Relaxed structures from a DFT study of Rh on Y's site in Y2O3 (Ia-3)

They can include metastable forms and reference structures, such as a clean host or a free molecule. Learned potentials proposed many of the starting structures, and made any amorphous part.

A periodic cell (O48RhY31), relaxed in r2SCAN:
80
Lattice="0 0 -10.6087 0 10.6087 0 10.6087 0 0" pbc="T T T"
Y 8 2.251 -10.593
Y 2.631 2.975 -10.583
O 9.202 9.285 -9.674
O 3.837 1.386 -9.567
O 6.816 3.919 -9.57
O 1.491 6.711 -9.578
O 9.674 1.403 -9.289
O 1.043 3.837 -9.226
O 6.356 6.815 -9.246
O 4.221 9.126 -9.236
O 1.321 9.674 -9.208
O 6.711 1.034 -9.118
O 3.925 4.258 -9.113
O 9.232 6.387 -9.129
Y 0.016 8 -8.359
Y 5.322 2.655 -8.304
Y 2.974 0.027 -7.978
Y 2.305 5.322 -7.956
Y 7.62 5.315 -7.968
Y 8.357 10.592 -8.002
Y 0.028 2.634 -7.635
Y 5.292 7.965 -7.623
O 1.385 1.045 -6.773
O 9.242 4.252 -6.819
O 3.923 6.357 -6.794
O 6.689 9.567 -6.82
O 4.257 1.5 -6.685
O 6.357 3.818 -6.688
O 1.04 6.816 -6.693
O 9.574 9.116 -6.714
O 9.126 1.376 -6.389
O 1.498 3.926 -6.352
O 6.79 6.685 -6.36
O 3.792 9.243 -6.36
Y 0 -0.001 -5.307
Y 5.304 0 -5.307
Y 2.655 2.306 -5.287
Y 7.964 2.988 -5.319
Y 5.304 5.304 -5.307
Y 10.608 5.304 -5.306
Y 2.642 7.62 -5.297
Y 7.952 8.302 -5.326
O 6.815 1.366 -4.254
O 3.817 3.924 -4.254
O 9.108 6.681 -4.262
O 1.482 9.233 -4.224
O 1.032 1.492 -3.898
O 9.566 3.79 -3.921
O 4.249 6.791 -3.926
O 6.349 9.109 -3.93
O 3.918 1.041 -3.794
O 6.684 4.25 -3.82
O 1.364 6.357 -3.795
O 9.222 9.565 -3.841
Y 5.313 2.643 -2.991
Y 10.578 7.976 -2.979
Y 8.302 5.286 -2.659
Y 2.25 0.017 -2.61
Y 2.986 5.293 -2.647
Y 7.632 10.58 -2.636
Y 10.59 2.608 -2.254
Y 5.285 7.953 -2.31
O 1.373 4.221 -1.485
O 6.681 6.349 -1.502
O 3.896 9.575 -1.495
O 9.284 0.936 -1.407
O 6.386 1.484 -1.378
O 4.25 3.793 -1.369
O 9.563 6.77 -1.389
O 0.935 9.204 -1.325
O 9.114 3.897 -1.037
O 3.79 6.69 -1.045
O 6.77 9.223 -1.048
O 1.4 1.321 -0.935
Y 5.303 0 -0.003
Y 5.303 5.305 -0.002
Y 10.607 5.303 -0.002
Y 7.975 7.632 -0.031
Y 2.608 8.357 -0.019
Rh 10.604 10.607 -0.001

A periodic cell (O48RhY31, charge +2, atomic moments summing to 2 μB), relaxed in r2SCAN:
80
Lattice="0 0 -10.6087 0 10.6087 0 10.6087 0 0" pbc="T T T"
Y 7.964 2.274 -10.59
Y 2.657 2.999 -10.556
O 9.274 9.343 -9.776
O 3.842 1.387 -9.572
O 6.823 3.913 -9.573
O 1.489 6.736 -9.575
O 9.769 1.335 -9.343
O 6.354 6.816 -9.251
O 1.264 9.773 -9.279
O 1.039 3.844 -9.224
O 4.182 9.123 -9.238
O 6.734 1.036 -9.121
O 3.922 4.257 -9.114
O 9.235 6.425 -9.126
Y 5.329 2.664 -8.296
Y 0.019 7.964 -8.337
Y 2.997 0.055 -7.952
Y 7.621 5.323 -7.959
Y 8.333 10.589 -7.967
Y 2.313 5.33 -7.947
Y 0.053 2.659 -7.613
Y 5.284 7.957 -7.625
O 1.386 1.04 -6.767
O 9.247 4.253 -6.819
O 3.917 6.362 -6.789
O 6.693 9.57 -6.827
O 4.255 1.498 -6.688
O 6.361 3.822 -6.693
O 1.036 6.825 -6.698
O 9.572 9.119 -6.739
O 9.123 1.373 -6.427
O 1.497 3.924 -6.354
O 6.785 6.69 -6.364
O 3.79 9.249 -6.358
Y 5.303 0 -5.307
Y 10.608 0 -5.306
Y 2.663 2.315 -5.28
Y 7.956 2.986 -5.326
Y 5.303 5.304 -5.308
Y 10.607 5.304 -5.307
Y 2.651 7.621 -5.288
Y 7.944 8.293 -5.334
O 6.817 1.36 -4.256
O 9.11 6.685 -4.259
O 3.822 3.918 -4.25
O 1.484 9.235 -4.187
O 1.036 1.49 -3.874
O 9.57 3.783 -3.916
O 4.246 6.785 -3.921
O 6.351 9.111 -3.926
O 3.913 1.037 -3.787
O 6.689 4.247 -3.826
O 1.359 6.356 -3.794
O 9.22 9.568 -3.846
Y 5.323 2.651 -2.99
Y 10.553 7.95 -3.001
Y 2.985 5.285 -2.655
Y 8.293 5.278 -2.667
Y 7.609 10.554 -2.662
Y 2.273 0.018 -2.647
Y 10.586 2.643 -2.276
Y 5.277 7.944 -2.318
O 1.372 4.182 -1.488
O 6.684 6.351 -1.501
O 3.872 9.572 -1.493
O 6.424 1.484 -1.375
O 4.252 3.79 -1.363
O 9.567 6.764 -1.39
O 9.342 0.835 -1.335
O 0.837 9.274 -1.269
O 9.117 3.872 -1.039
O 3.783 6.694 -1.041
O 6.764 9.221 -1.043
O 1.331 1.263 -0.836
Y 7.949 7.61 -0.057
Rh 10.607 0 -0.001
Y -0.001 5.304 -0.002
Y 5.303 5.304 -0.003
Y 2.643 8.334 -0.025
Y 5.303 10.608 -0.002

A periodic cell (O48RhY31, charge +4), relaxed in r2SCAN:
80
Lattice="0 0 -10.6087 0 10.6087 0 10.6087 0 0" pbc="T T T"
Y 7.945 2.291 -10.593
Y 2.67 3.01 -10.553
O 9.287 9.365 -9.822
O 3.839 1.389 -9.571
O 6.823 3.908 -9.573
O 1.49 6.744 -9.573
O 9.817 1.319 -9.366
O 6.355 6.81 -9.253
O 1.243 9.818 -9.291
O 1.039 3.84 -9.222
O 4.174 9.125 -9.241
O 6.743 1.037 -9.121
O 3.921 4.255 -9.114
O 9.237 6.434 -9.128
Y 5.333 2.667 -8.289
Y 0.018 7.946 -8.32
Y 7.631 5.327 -7.955
Y 3.009 0.059 -7.939
Y 2.32 5.333 -7.944
Y 8.315 10.591 -7.947
Y 0.058 2.671 -7.6
Y 5.28 7.952 -7.635
O 1.388 1.041 -6.769
O 9.249 4.253 -6.812
O 3.918 6.361 -6.789
O 6.698 9.57 -6.828
O 4.255 1.498 -6.688
O 6.36 3.822 -6.692
O 1.036 6.824 -6.703
O 9.569 9.118 -6.748
O 9.124 1.37 -6.436
O 1.497 3.922 -6.355
O 6.785 6.689 -6.365
O 3.797 9.25 -6.358
Y 5.304 -0.001 -5.308
Y 10.607 -0.001 -5.307
Y 2.666 2.321 -5.276
Y 7.952 2.976 -5.33
Y 5.303 5.304 -5.307
Y 10.608 5.304 -5.307
Y 2.655 7.631 -5.284
Y 7.94 8.286 -5.337
O 6.809 1.358 -4.255
O 9.11 6.686 -4.259
O 3.822 3.919 -4.25
O 1.483 9.238 -4.178
O 1.036 1.489 -3.865
O 9.57 3.783 -3.911
O 4.245 6.786 -3.922
O 6.352 9.111 -3.925
O 3.909 1.037 -3.787
O 6.688 4.247 -3.825
O 1.356 6.356 -3.802
O 9.218 9.567 -3.845
Y 5.326 2.655 -2.978
Y 10.548 7.937 -3.013
Y 2.291 0.017 -2.666
Y 2.974 5.281 -2.659
Y 8.285 5.274 -2.671
Y 7.598 10.549 -2.674
Y 10.588 2.661 -2.293
Y 5.274 7.941 -2.326
O 1.368 4.174 -1.486
O 6.685 6.353 -1.5
O 3.863 9.571 -1.493
O 6.433 1.484 -1.373
O 4.252 3.799 -1.361
O 9.567 6.768 -1.392
O 9.364 0.791 -1.321
O 0.791 9.291 -1.245
O 9.116 3.864 -1.041
O 3.783 6.699 -1.041
O 6.767 9.219 -1.043
O 1.318 1.242 -0.789
Y 7.937 7.598 -0.063
Y 5.303 0 -0.003
Rh 10.606 -0.001 -0.002
Y 5.304 5.304 -0.002
Y 10.608 5.304 -0.002
Y 2.661 8.316 -0.021

A periodic cell (O48RhY31, charge +4, atomic moments summing to 3.7 μB), relaxed in r2SCAN:
80
Lattice="0 0 -10.6087 0 10.6087 0 10.6087 0 0" pbc="T T T"
Y 7.95 2.289 -10.593
Y 2.664 3.005 -10.546
O 9.292 9.361 -9.819
O 3.842 1.388 -9.572
O 6.824 3.912 -9.571
O 1.487 6.744 -9.57
O 9.815 1.316 -9.363
O 6.353 6.816 -9.252
O 1.247 9.816 -9.294
O 1.038 3.843 -9.223
O 4.174 9.124 -9.237
O 6.743 1.041 -9.123
O 3.923 4.257 -9.117
O 9.233 6.433 -9.126
Y 5.33 2.663 -8.293
Y 0.017 7.95 -8.321
Y 7.629 5.326 -7.962
Y 8.318 10.59 -7.953
Y 3.003 0.065 -7.945
Y 2.316 5.331 -7.948
Y 0.064 2.666 -7.606
Y 5.28 7.959 -7.633
O 1.387 1.04 -6.768
O 9.248 4.254 -6.82
O 3.918 6.365 -6.787
O 6.694 9.568 -6.828
O 4.257 1.495 -6.687
O 6.364 3.824 -6.692
O 1.038 6.824 -6.698
O 9.566 9.12 -6.747
O 9.123 1.373 -6.435
O 1.494 3.924 -6.353
O 6.783 6.689 -6.369
O 3.79 9.249 -6.357
Y 5.303 0 -5.307
Y 10.608 -0.001 -5.307
Y 2.661 2.317 -5.28
Y 7.958 2.978 -5.33
Y 5.303 5.304 -5.307
Y 10.607 5.304 -5.307
Y 2.648 7.629 -5.285
Y 7.945 8.291 -5.334
O 6.816 1.359 -4.256
O 9.112 6.684 -4.26
O 3.823 3.919 -4.245
O 1.484 9.234 -4.178
O 1.04 1.488 -3.867
O 9.567 3.783 -3.916
O 4.242 6.784 -3.922
O 6.35 9.113 -3.927
O 3.912 1.04 -3.786
O 6.688 4.243 -3.828
O 1.358 6.354 -3.794
O 9.219 9.568 -3.846
Y 5.326 2.649 -2.981
Y 10.542 7.943 -3.008
Y 2.288 0.018 -2.661
Y 2.977 5.281 -2.652
Y 8.29 5.277 -2.666
Y 7.603 10.543 -2.668
Y 10.589 2.658 -2.292
Y 5.276 7.946 -2.32
O 1.373 4.175 -1.488
O 6.683 6.351 -1.497
O 3.863 9.567 -1.491
O 6.432 1.485 -1.377
O 4.253 3.791 -1.362
O 9.568 6.766 -1.391
O 9.361 0.792 -1.319
O 0.792 9.292 -1.25
O 9.119 3.864 -1.044
O 3.782 6.695 -1.043
O 6.765 9.22 -1.043
O 1.315 1.247 -0.794
Y 7.942 7.604 -0.068
Rh 0 0 -0.001
Y 5.303 -0.001 -0.003
Y 5.303 5.304 -0.003
Y 10.607 5.304 -0.002
Y 2.656 8.319 -0.021

A periodic cell (O48RhY31, charge -2, atomic moments summing to 2 μB), relaxed in r2SCAN:
80
Lattice="0 0 -10.6087 0 10.6087 0 10.6087 0 0" pbc="T T T"
Y 2.61 8.328 -10.593
O 3.821 1.388 -9.558
O 6.792 3.92 -9.577
O 1.488 6.663 -9.576
O 8.993 9.154 -9.458
O 9.453 1.617 -9.156
O 1.05 3.821 -9.222
O 6.346 6.787 -9.233
O 4.297 9.129 -9.224
O 6.662 1.033 -9.121
O 3.936 4.27 -9.105
O 9.222 6.31 -9.132
O 1.453 9.457 -8.999
Y 5.311 2.645 -8.31
Y 10.589 7.999 -8.334
Y 2.979 0 -7.975
Y 8.33 0.018 -8
Y 2.298 5.311 -7.965
Y 7.616 5.288 -7.974
Y -0.001 2.636 -7.627
Y 5.319 7.97 -7.618
O 1.387 1.052 -6.79
O 9.229 4.263 -6.79
O 3.931 6.352 -6.804
O 6.688 9.574 -6.794
O 4.27 1.506 -6.673
O 6.353 3.808 -6.679
O 1.032 6.793 -6.691
O 9.573 9.119 -6.666
O 6.801 6.676 -6.354
O 9.127 1.385 -6.31
O 1.505 3.938 -6.34
O 3.82 9.229 -6.349
Y 5.303 -0.001 -5.307
Y 10.607 0 -5.306
Y 2.644 2.3 -5.3
Y 7.972 2.992 -5.291
Y 5.303 5.304 -5.308
Y 10.607 5.305 -5.307
Y 2.634 7.615 -5.322
Y 7.962 8.308 -5.314
O 6.786 1.378 -4.265
O 3.805 3.932 -4.259
O 9.101 6.67 -4.273
O 1.479 9.223 -4.304
O 1.034 1.49 -3.948
O 9.574 3.817 -3.923
O 4.254 6.8 -3.934
O 6.337 9.102 -3.94
O 3.919 1.035 -3.82
O 6.675 4.257 -3.81
O 1.376 6.345 -3.823
O 9.219 9.556 -3.824
Y 5.289 2.638 -2.995
Y 10.607 7.972 -2.987
Y 7.628 0.001 -2.638
Y 2.99 5.32 -2.64
Y 8.307 5.296 -2.649
Y 2.276 10.589 -2.615
Y 0.015 2.608 -2.281
Y 5.294 7.964 -2.303
O 9.155 1.149 -1.613
O 1.383 4.297 -1.482
O 6.67 6.339 -1.509
O 1.153 8.991 -1.458
O 3.944 9.575 -1.493
O 6.308 1.479 -1.389
O 4.26 3.821 -1.381
O 9.555 6.788 -1.392
O 1.614 1.454 -1.156
O 6.786 9.22 -1.057
O 9.118 3.946 -1.038
O 3.815 6.688 -1.037
Rh 0.002 0 0
Y 5.303 -0.001 -0.002
Y 7.997 2.279 -0.022
Y 2.635 2.981 -0.002
Y 5.303 5.304 -0.003
Y 10.608 5.304 -0.002
Y 7.971 7.627 -0.002

A periodic cell (O48RhY31, charge -4), relaxed in r2SCAN:
80
Lattice="0 0 -10.6087 0 10.6087 0 10.6087 0 0" pbc="T T T"
Y 5.269 5.28 -10.605
Y 7.935 7.601 -10.6
Y 2.605 8.367 -10.555
Y 2.601 2.914 -10.517
Rh 1.288 0.263 -10.273
O 4.045 1.506 -9.582
O 6.79 3.917 -9.592
O 1.472 6.666 -9.565
O 8.856 9.048 -9.338
O 1.032 3.888 -9.211
O 9.201 6.256 -9.151
O 6.318 6.756 -9.224
O 4.34 9.135 -9.219
O 6.678 0.995 -9.143
O 9.308 1.732 -9.091
O 3.938 4.287 -9.064
O 1.408 9.349 -8.819
Y 5.371 2.644 -8.307
Y 10.519 7.956 -8.296
Y 2.962 0.104 -8.091
Y 8.325 0.027 -8.012
Y 2.291 5.322 -7.968
Y 7.618 5.268 -7.977
Y 0.052 2.573 -7.687
Y 5.318 7.99 -7.615
O 9.239 4.246 -6.8
O 3.932 6.352 -6.801
O 6.684 9.593 -6.78
O 1.405 1.033 -6.724
O 4.277 1.531 -6.674
O 6.378 3.818 -6.657
O 1.014 6.772 -6.682
O 9.568 9.103 -6.62
O 6.8 6.675 -6.355
O 9.146 1.374 -6.285
O 1.52 3.925 -6.343
O 3.826 9.213 -6.343
Y 2.633 2.279 -5.284
Y 7.985 2.978 -5.294
Y 0 5.271 -5.33
Y 5.296 5.297 -5.308
Y 2.634 7.619 -5.34
Y 7.953 8.312 -5.314
Y 0.008 10.6 -5.293
Y 5.262 10.599 -5.319
O 6.756 1.378 -4.294
O 3.798 3.933 -4.258
O 9.08 6.644 -4.301
O 1.474 9.207 -4.317
O 6.323 9.087 -3.959
O 1.015 1.486 -3.947
O 9.566 3.826 -3.934
O 1.38 6.305 -3.856
O 4.253 6.791 -3.944
O 3.897 1.021 -3.811
O 6.668 4.251 -3.808
O 9.209 9.535 -3.802
Y 5.262 2.63 -2.998
Y 0.001 7.924 -3.027
Y 7.6 0.006 -2.664
Y 8.297 5.295 -2.65
Y 2.984 5.317 -2.613
Y 2.274 10.532 -2.55
Y 10.6 2.632 -2.307
Y 5.305 7.935 -2.315
O 9.062 1.256 -1.739
O 1.245 8.793 -1.559
O 4.021 9.537 -1.578
O 1.372 4.324 -1.482
O 6.658 6.298 -1.505
O 6.268 1.464 -1.415
O 4.253 3.81 -1.383
O 9.524 6.802 -1.408
O 1.604 1.548 -1.268
O 6.816 9.201 -1.081
O 9.109 3.976 -1.038
O 3.827 6.681 -1.027
Y 7.985 2.277 -0.054
Y 0.009 5.327 -0.022
Y 5.287 10.605 -0.026

A periodic cell (O48RhY31, charge -3, atomic moments summing to 1.1 μB), relaxed in r2SCAN:
80
Lattice="0 0 -10.6087 0 10.6087 0 10.6087 0 0" pbc="T T T"
Y 7.947 7.608 -10.605
Y 2.607 8.337 -10.581
Y 2.63 2.974 -10.54
Rh 1.133 0.32 -10.215
O 3.975 1.464 -9.583
O 6.792 3.917 -9.59
O 1.474 6.678 -9.563
O 8.888 9.064 -9.358
O 1.04 3.881 -9.214
O 6.323 6.771 -9.23
O 4.296 9.149 -9.222
O 6.675 1.012 -9.13
O 9.355 1.679 -9.111
O 3.935 4.283 -9.083
O 9.208 6.264 -9.144
O 1.384 9.407 -8.874
Y 5.355 2.646 -8.317
Y 10.518 7.95 -8.299
Y 8.322 0.019 -8.004
Y 2.981 0.086 -8.03
Y 2.29 5.322 -7.963
Y 7.613 5.271 -7.975
Y 0.035 2.589 -7.674
Y 5.31 7.984 -7.622
O 9.232 4.244 -6.8
O 3.93 6.352 -6.802
O 6.677 9.581 -6.788
O 1.4 1.039 -6.73
O 4.269 1.524 -6.681
O 6.365 3.811 -6.666
O 1.016 6.772 -6.686
O 9.564 9.1 -6.628
O 6.792 6.674 -6.359
O 3.815 9.223 -6.353
O 9.138 1.375 -6.293
O 1.519 3.924 -6.343
Y 2.636 2.286 -5.284
Y 7.979 2.978 -5.295
Y 5.299 5.298 -5.306
Y 10.606 5.269 -5.328
Y 2.635 7.612 -5.339
Y 7.946 8.305 -5.312
Y 5.278 10.599 -5.319
Y 10.602 10.601 -5.298
O 6.76 1.376 -4.29
O 3.801 3.931 -4.253
O 9.079 6.638 -4.3
O 1.472 9.208 -4.338
O 6.319 9.093 -3.952
O 1.031 1.472 -3.929
O 9.576 3.81 -3.925
O 1.378 6.302 -3.856
O 4.252 6.797 -3.936
O 3.904 1.014 -3.818
O 6.671 4.248 -3.808
O 9.209 9.534 -3.807
Y 5.27 2.629 -2.995
Y 10.605 7.921 -3.031
Y 7.611 0.009 -2.662
Y 2.989 5.322 -2.625
Y 8.298 5.289 -2.649
Y 2.282 10.515 -2.621
Y 0.005 2.624 -2.303
Y 5.3 7.953 -2.306
O 9.089 1.244 -1.725
O 1.275 8.79 -1.586
O 1.389 4.297 -1.474
O 6.659 6.313 -1.515
O 3.993 9.568 -1.529
O 6.286 1.472 -1.404
O 4.258 3.819 -1.382
O 9.534 6.798 -1.406
O 1.65 1.474 -1.204
O 6.811 9.208 -1.073
O 9.122 3.968 -1.035
O 3.824 6.689 -1.021
Y 5.317 0 -0.015
Y 8.001 2.274 -0.047
Y 0.007 5.324 -0.02
Y 5.29 5.291 -0.004

A periodic cell (O48RhY31, charge -1, atomic moments summing to 1 μB), relaxed in r2SCAN:
80
Lattice="0 0 -10.6087 0 10.6087 0 10.6087 0 0" pbc="T T T"
Y 7.973 2.287 -10.589
Y 2.623 2.962 -10.597
O 3.82 1.383 -9.568
O 6.787 3.932 -9.568
O 1.493 6.692 -9.582
O 9.158 9.296 -9.633
O 6.361 6.815 -9.25
O 1.047 3.832 -9.226
O 4.253 9.129 -9.233
O 1.357 9.625 -9.209
O 6.655 1.03 -9.117
O 9.436 1.651 -9.126
O 3.918 4.257 -9.123
O 9.233 6.379 -9.135
Y 0.012 8.024 -8.374
Y 5.304 2.651 -8.305
Y 2.966 0.014 -7.995
Y 8.344 0.036 -8.006
Y 2.3 5.318 -7.965
Y 7.619 5.309 -7.973
Y 10.607 2.654 -7.614
Y 5.306 7.973 -7.63
O 1.38 1.047 -6.788
O 9.229 4.273 -6.795
O 3.932 6.351 -6.811
O 6.691 9.574 -6.815
O 4.253 1.498 -6.685
O 6.352 3.816 -6.689
O 1.036 6.816 -6.709
O 9.572 9.126 -6.72
O 6.794 6.685 -6.365
O 3.805 9.235 -6.37
O 9.126 1.379 -6.315
O 1.511 3.941 -6.339
Y 2.645 2.295 -5.29
Y 7.964 2.991 -5.304
Y 0 5.301 -5.312
Y 5.305 5.303 -5.312
Y 2.643 7.612 -5.323
Y 7.962 8.31 -5.334
Y 0 10.606 -5.311
Y 5.304 10.607 -5.313
O 6.804 1.369 -4.255
O 3.815 3.921 -4.261
O 9.097 6.664 -4.285
O 1.483 9.223 -4.31
O 1.034 1.477 -3.904
O 9.57 3.787 -3.917
O 4.255 6.791 -3.937
O 6.354 9.107 -3.939
O 3.918 1.029 -3.811
O 6.676 4.252 -3.814
O 1.379 6.332 -3.83
O 9.226 9.558 -3.837
Y 5.301 2.631 -2.996
Y 10.607 7.95 -3.012
Y 2.989 5.295 -2.653
Y 8.308 5.286 -2.659
Y 2.264 10.568 -2.619
Y 7.64 10.588 -2.63
Y 10.597 2.581 -2.251
Y 5.304 7.953 -2.319
O 1.375 4.226 -1.489
O 6.689 6.346 -1.503
O 1.174 8.95 -1.501
O 3.953 9.574 -1.509
O 9.249 0.979 -1.418
O 6.356 1.476 -1.392
O 4.248 3.791 -1.376
O 9.562 6.771 -1.399
O 3.821 6.672 -1.057
O 6.787 9.22 -1.056
O 1.45 1.308 -0.995
O 9.114 3.911 -1.044
Y -0.001 5.301 -0.008
Y 5.304 5.302 -0.008
Y 7.986 7.641 -0.031
Y 2.634 8.316 -0.034
Y 5.303 10.606 -0.009
Rh 10.607 10.604 -0.011

A periodic cell (O48RhY31, charge +1, atomic moments summing to 1 μB), relaxed in r2SCAN:
80
Lattice="0 0 -10.6087 0 10.6087 0 10.6087 0 0" pbc="T T T"
Y 7.982 2.261 -10.591
Y 2.643 2.986 -10.569
O 9.247 9.319 -9.729
O 3.84 1.387 -9.569
O 6.82 3.916 -9.571
O 1.491 6.724 -9.575
O 9.724 1.362 -9.32
O 1.04 3.841 -9.224
O 6.356 6.817 -9.249
O 4.198 9.124 -9.237
O 1.289 9.725 -9.25
O 6.723 1.035 -9.119
O 3.923 4.256 -9.114
O 9.234 6.409 -9.127
Y 5.325 2.66 -8.3
Y 0.018 7.983 -8.35
Y 2.985 0.043 -7.967
Y 2.31 5.326 -7.951
Y 7.62 5.319 -7.963
Y 8.346 10.589 -7.985
Y 0.041 2.644 -7.624
Y 5.289 7.961 -7.624
O 1.386 1.042 -6.77
O 9.245 4.251 -6.82
O 3.92 6.36 -6.792
O 6.691 9.568 -6.824
O 4.255 1.497 -6.687
O 6.359 3.82 -6.689
O 1.039 6.821 -6.695
O 9.572 9.116 -6.727
O 9.123 1.373 -6.411
O 1.496 3.924 -6.354
O 6.787 6.686 -6.362
O 3.79 9.246 -6.36
Y 5.303 -0.001 -5.307
Y 10.607 0 -5.307
Y 2.659 2.311 -5.284
Y 7.96 2.987 -5.322
Y 5.303 5.304 -5.307
Y 10.607 5.304 -5.307
Y 2.646 7.621 -5.293
Y 7.947 8.297 -5.33
O 6.816 1.362 -4.254
O 3.819 3.921 -4.252
O 9.11 6.684 -4.259
O 1.483 9.235 -4.203
O 1.034 1.492 -3.887
O 9.567 3.787 -3.919
O 4.248 6.788 -3.924
O 6.351 9.111 -3.926
O 3.915 1.04 -3.79
O 6.686 4.249 -3.823
O 1.361 6.357 -3.794
O 9.22 9.566 -3.844
Y 5.318 2.647 -2.99
Y 10.565 7.964 -2.989
Y 2.986 5.289 -2.651
Y 8.296 5.281 -2.663
Y 2.26 0.019 -2.628
Y 7.621 10.566 -2.647
Y 10.587 2.625 -2.264
Y 5.28 7.948 -2.314
O 1.372 4.199 -1.487
O 6.684 6.352 -1.5
O 3.883 9.573 -1.495
O 9.318 0.883 -1.363
O 6.407 1.484 -1.376
O 4.25 3.791 -1.365
O 9.565 6.767 -1.39
O 0.882 9.248 -1.292
O 9.115 3.884 -1.038
O 3.786 6.691 -1.043
O 6.766 9.221 -1.045
O 1.36 1.29 -0.886
Rh 0 0.001 -0.001
Y 5.303 -0.001 -0.002
Y 5.304 5.304 -0.003
Y 10.607 5.304 -0.002
Y 7.963 7.622 -0.044
Y 2.624 8.347 -0.023

A periodic cell (O48RhY31, charge +3, atomic moments summing to 2.9 μB), relaxed in r2SCAN:
80
Lattice="0 0 -10.6087 0 10.6087 0 10.6087 0 0" pbc="T T T"
Y 7.946 2.288 -10.595
Y 2.67 3.011 -10.548
O 9.289 9.36 -9.815
O 3.843 1.389 -9.573
O 6.824 3.911 -9.576
O 1.489 6.744 -9.571
O 9.817 1.316 -9.363
O 6.353 6.814 -9.253
O 1.249 9.81 -9.293
O 1.036 3.843 -9.222
O 4.174 9.123 -9.239
O 6.745 1.039 -9.122
O 3.922 4.257 -9.114
O 9.235 6.433 -9.127
Y 5.332 2.668 -8.291
Y 0.017 7.947 -8.323
Y 7.622 5.326 -7.956
Y 3.01 0.063 -7.94
Y 2.318 5.332 -7.944
Y 8.319 10.589 -7.949
Y 0.063 2.672 -7.599
Y 5.282 7.952 -7.627
O 1.388 1.038 -6.767
O 9.249 4.254 -6.816
O 3.915 6.362 -6.788
O 6.696 9.574 -6.828
O 4.257 1.498 -6.688
O 6.362 3.824 -6.694
O 1.034 6.824 -6.7
O 9.568 9.119 -6.747
O 9.122 1.372 -6.437
O 1.496 3.923 -6.353
O 6.784 6.691 -6.365
O 3.793 9.25 -6.358
Y 5.303 -0.001 -5.307
Y 10.607 0 -5.306
Y 2.667 2.319 -5.279
Y 7.951 2.984 -5.328
Y 5.303 5.304 -5.308
Y 10.607 5.304 -5.307
Y 2.655 7.624 -5.286
Y 7.94 8.289 -5.336
O 6.813 1.358 -4.256
O 9.11 6.686 -4.26
O 3.822 3.917 -4.249
O 1.483 9.236 -4.177
O 1.038 1.49 -3.866
O 9.572 3.784 -3.914
O 4.245 6.784 -3.92
O 6.35 9.11 -3.926
O 3.91 1.035 -3.786
O 6.691 4.247 -3.827
O 1.357 6.354 -3.798
O 9.218 9.57 -3.846
Y 5.325 2.657 -2.987
Y 10.544 7.936 -3.014
Y 2.287 0.018 -2.666
Y 2.983 5.283 -2.658
Y 8.288 5.276 -2.67
Y 7.597 10.546 -2.674
Y 10.588 2.66 -2.29
Y 5.274 7.94 -2.322
O 1.371 4.174 -1.488
O 6.684 6.351 -1.501
O 3.861 9.569 -1.492
O 6.432 1.485 -1.375
O 4.253 3.794 -1.361
O 9.57 6.766 -1.392
O 9.358 0.797 -1.319
O 0.789 9.292 -1.25
O 9.117 3.864 -1.042
O 3.783 6.696 -1.037
O 6.764 9.22 -1.042
O 1.317 1.248 -0.798
Y 7.936 7.597 -0.065
Rh 0 0 -0.001
Y 5.304 -0.001 -0.002
Y 5.304 5.304 -0.003
Y 10.608 5.304 -0.003
Y 2.661 8.32 -0.02

A periodic cell (O48RhY31), relaxed in r2SCAN:
80
Lattice="0 0 -10.6087 0 10.6087 0 10.6087 0 0" pbc="T T T"
Y 0.06 0.043 -10.57
Y 5.277 0.043 -10.587
Y 7.956 7.637 -10.594
Y 2.672 8.35 -10.563
O 3.684 1.365 -9.563
O 6.785 3.932 -9.568
O 1.498 6.706 -9.561
O 9.177 9.249 -9.563
O 9.563 1.502 -9.228
O 1.023 3.836 -9.239
O 6.311 6.832 -9.227
O 6.679 1.056 -9.121
O 3.911 4.256 -9.119
O 9.224 6.372 -9.103
O 4.264 9.256 -9.135
O 1.513 9.614 -9.046
Y 5.269 2.625 -8.32
Y 0.045 7.982 -8.288
Rh 3.077 0 -7.958
Y 8.308 -0.001 -7.959
Y 2.3 5.304 -7.958
Y 7.602 5.305 -7.959
Y 0.047 2.626 -7.629
Y 5.269 7.985 -7.598
O 1.513 0.993 -6.871
O 4.265 1.352 -6.783
O 9.224 4.236 -6.816
O 3.912 6.354 -6.798
O 6.678 9.553 -6.796
O 6.312 3.779 -6.69
O 1.023 6.774 -6.679
O 9.563 9.107 -6.689
O 9.177 1.359 -6.355
O 1.499 3.903 -6.356
O 3.672 9.248 -6.363
O 6.785 6.677 -6.349
Y 2.671 2.258 -5.355
Y 7.956 2.973 -5.324
Y 5.295 5.302 -5.31
Y 10.597 5.283 -5.307
Y 2.62 7.602 -5.309
Y 7.962 8.295 -5.305
Y 0.06 10.567 -5.346
Y 5.277 10.566 -5.33
O 6.781 1.358 -4.286
O 3.808 3.91 -4.281
O 9.115 6.677 -4.257
O 1.49 9.211 -4.221
O 1.054 1.487 -3.975
O 9.545 3.799 -3.938
O 4.25 6.801 -3.927
O 6.346 9.101 -3.927
O 3.926 1.03 -3.842
O 6.68 4.251 -3.824
O 1.358 6.337 -3.807
O 9.243 9.569 -3.827
Y 5.298 2.647 -3.013
Y 10.604 7.959 -2.977
Y 2.309 0 -2.654
Y 7.615 0 -2.655
Y 2.993 5.305 -2.655
Y 8.289 5.304 -2.654
Y 10.604 2.651 -2.332
Y 5.298 7.962 -2.296
O 9.243 1.039 -1.482
O 1.359 4.273 -1.503
O 6.679 6.357 -1.485
O 3.926 9.579 -1.468
O 6.347 1.507 -1.383
O 4.25 3.809 -1.383
O 9.545 6.81 -1.37
O 1.054 9.122 -1.333
O 1.489 1.398 -1.088
O 9.115 3.931 -1.051
O 3.807 6.699 -1.028
O 6.783 9.25 -1.027
Y 7.962 2.314 -0.004
Y 2.621 3.007 0
Y 5.295 5.307 0
Y 10.597 5.325 -0.002
